Relaxed structures: ScGaInAlO6

A uniaxial stress strained ScGaInAlO6 along [010]. Positive strain is tensile. Indices refer to the conventional cell of the ordered crystal (Cm). The atoms and the rest of the lattice relaxed, so that the only stress is the imposed one.

ScGaInAlO6 (Cm), -0.8% uniaxial strain along [010], relaxed in PBEsol (VASP):
{"group": "Cm", "cell": {"a": 12.859, "b": 3.146, "c": 5.952, "beta": 101.89}, "sites": [["Al", "2a", 0.4121, 0.5, 0.2109], ["Ga", "2a", 0.0921, 0, 0.7926], ["In", "2a", 0.3458, 0, 0.6874], ["O", "2a", 0.0152, 0.5, 0.7451], ["O", "2a", 0.1561, 0, 0.0972], ["O", "2a", 0.1708, 0, 0.5641], ["O", "2a", 0.3286, 0.5, 0.4197], ["O", "2a", 0.3433, 0.5, 0.9218], ["O", "2a", 0.4839, 0, 0.2522], ["Sc", "2a", 0.1522, 0.5, 0.3091]]}

ScGaInAlO6 (Cm), +0.8% uniaxial strain along [010], relaxed in PBEsol (VASP):
{"group": "Cm", "cell": {"a": 12.769, "b": 3.196, "c": 5.938, "beta": 102.01}, "sites": [["Al", "2a", 0.4122, 0.5, 0.2104], ["Ga", "2a", 0.0919, 0, 0.7933], ["In", "2a", 0.346, 0, 0.6873], ["O", "2a", 0.0166, 0.5, 0.7462], ["O", "2a", 0.1556, 0, 0.0994], ["O", "2a", 0.1703, 0, 0.563], ["O", "2a", 0.3289, 0.5, 0.4208], ["O", "2a", 0.3439, 0.5, 0.9195], ["O", "2a", 0.4826, 0, 0.2512], ["Sc", "2a", 0.1519, 0.5, 0.309]]}

ScGaInAlO6 (Cm), +1.6% uniaxial strain along [010], relaxed in PBEsol (VASP):
{"group": "Cm", "cell": {"a": 12.724, "b": 3.222, "c": 5.93, "beta": 102.06}, "sites": [["Al", "2a", 0.4123, 0.5, 0.2102], ["Ga", "2a", 0.0918, 0, 0.7936], ["In", "2a", 0.3461, 0, 0.6872], ["O", "2a", 0.0173, 0.5, 0.7468], ["O", "2a", 0.1553, 0, 0.1005], ["O", "2a", 0.1701, 0, 0.5625], ["O", "2a", 0.3291, 0.5, 0.4212], ["O", "2a", 0.3442, 0.5, 0.9183], ["O", "2a", 0.482, 0, 0.2507], ["Sc", "2a", 0.1517, 0.5, 0.3089]]}

ScGaInAlO6 (Cm), +1.6% uniaxial strain along [010], other dimensions held, relaxed in PBEsol (VASP):
{"group": "Cm", "cell": {"a": 12.814, "b": 3.222, "c": 5.945, "beta": 101.96}, "sites": [["Al", "2a", 0.4125, 0.5, 0.2101], ["Ga", "2a", 0.0915, 0, 0.7936], ["In", "2a", 0.3464, 0, 0.6864], ["O", "2a", 0.0171, 0.5, 0.7459], ["O", "2a", 0.1541, 0, 0.1006], ["O", "2a", 0.1705, 0, 0.564], ["O", "2a", 0.3288, 0.5, 0.42], ["O", "2a", 0.3456, 0.5, 0.9182], ["O", "2a", 0.4822, 0, 0.2514], ["Sc", "2a", 0.1514, 0.5, 0.3098]]}
